Relaxed structures: Au2CuGe3

Biaxial strain was applied to Au2CuGe3 in the (0001) plane. Positive strain is tensile. The atoms and the rest of the lattice relaxed, so that the only stress is the imposed one.

Au2CuGe3 (P-3m1), relaxed in r2SCAN+D3(BJ) (GPAW):
{"group": "P-3m1", "cell": {"a": 3.922, "c": 16.04}, "sites": [["Au", "1a", 0, 0, 0], ["Au", "1b", 0, 0, 0.5], ["Au", "2c", 0, 0, 0.3218], ["Cu", "2c", 0, 0, 0.1611], ["Ge", "2d", "1/3", "2/3", 0.0915], ["Ge", "2d", "1/3", "2/3", 0.4109], ["Ge", "2d", "1/3", "2/3", 0.7702]]}

Au2CuGe3 (P-3m1), -0.75% biaxial strain in the (0001) plane, relaxed in PBE (VASP):
{"group": "P-3m1", "cell": {"a": 3.973, "c": 16.301}, "sites": [["Au", "1a", 0, 0, 0], ["Au", "1b", 0, 0, 0.5], ["Au", "2c", 0, 0, 0.3219], ["Cu", "2c", 0, 0, 0.1609], ["Ge", "2d", "1/3", "2/3", 0.0909], ["Ge", "2d", "1/3", "2/3", 0.4106], ["Ge", "2d", "1/3", "2/3", 0.7692]]}

Au2CuGe3 (P-3m1), +0.75% biaxial strain in the (0001) plane, relaxed in PBE (VASP):
{"group": "P-3m1", "cell": {"a": 4.033, "c": 16.104}, "sites": [["Au", "1a", 0, 0, 0], ["Au", "1b", 0, 0, 0.5], ["Au", "2c", 0, 0, 0.3224], ["Cu", "2c", 0, 0, 0.1613], ["Ge", "2d", "1/3", "2/3", 0.0905], ["Ge", "2d", "1/3", "2/3", 0.4107], ["Ge", "2d", "1/3", "2/3", 0.7682]]}

Au2CuGe3 (P-3m1), +1.5% biaxial strain in the (0001) plane, relaxed in PBE (VASP):
{"group": "P-3m1", "cell": {"a": 4.063, "c": 16.018}, "sites": [["Au", "1a", 0, 0, 0], ["Au", "1b", 0, 0, 0.5], ["Au", "2c", 0, 0, 0.3227], ["Cu", "2c", 0, 0, 0.1616], ["Ge", "2d", "1/3", "2/3", 0.0904], ["Ge", "2d", "1/3", "2/3", 0.4107], ["Ge", "2d", "1/3", "2/3", 0.7678]]}

Au2CuGe3 (P-3m1), +1.5% biaxial strain in the (0001) plane, relaxed in r2SCAN+D3(BJ) (GPAW):
{"group": "P-3m1", "cell": {"a": 3.981, "c": 15.86}, "sites": [["Au", "1a", 0, 0, 0], ["Au", "1b", 0, 0, 0.5], ["Au", "2c", 0, 0, 0.3224], ["Cu", "2c", 0, 0, 0.1614], ["Ge", "2d", "1/3", "2/3", 0.0914], ["Ge", "2d", "1/3", "2/3", 0.4111], ["Ge", "2d", "1/3", "2/3", 0.7693]]}

Au2CuGe3 (P-3m1), +1.5% biaxial strain in the (0001) plane, other dimensions held, relaxed in PBE (VASP):
{"group": "P-3m1", "cell": {"a": 4.063, "c": 16.198}, "sites": [["Au", "1a", 0, 0, 0], ["Au", "1b", 0, 0, 0.5], ["Au", "2c", 0, 0, 0.3224], ["Cu", "2c", 0, 0, 0.1613], ["Ge", "2d", "1/3", "2/3", 0.0905], ["Ge", "2d", "1/3", "2/3", 0.4106], ["Ge", "2d", "1/3", "2/3", 0.7681]]}
